Relaxed structures: ZrTiSi2

Hydrostatic pressure was applied to ZrTiSi2. The atoms and the lattice relaxed at each pressure.

ZrTiSi2 (Pmn21), at 2.5 GPa, relaxed in PBE (VASP):
{"group": "Pmn2_1", "cell": {"a": 3.709, "b": 6.724, "c": 5.157}, "sites": [["Si", "2a", 0, 0.2224, 0.8589], ["Si", "2a", 0, 0.6908, 0.6412], ["Ti", "2a", 0, 0.5745, 0.1265], ["Zr", "2a", 0, 0.0755, 0.3735]]}

ZrTiSi2 (Pmn21), at 5 GPa, relaxed in PBE (VASP):
{"group": "Pmn2_1", "cell": {"a": 3.691, "b": 6.683, "c": 5.132}, "sites": [["Si", "2a", 0, 0.2226, 0.8589], ["Si", "2a", 0, 0.6906, 0.6411], ["Ti", "2a", 0, 0.5748, 0.1264], ["Zr", "2a", 0, 0.0756, 0.3735]]}

ZrTiSi2 (Pmn21), at 7.5 GPa, relaxed in PBE (VASP):
{"group": "Pmn2_1", "cell": {"a": 3.675, "b": 6.644, "c": 5.109}, "sites": [["Si", "2a", 0, 0.2227, 0.859], ["Si", "2a", 0, 0.6904, 0.6411], ["Ti", "2a", 0, 0.575, 0.1263], ["Zr", "2a", 0, 0.0758, 0.3736]]}
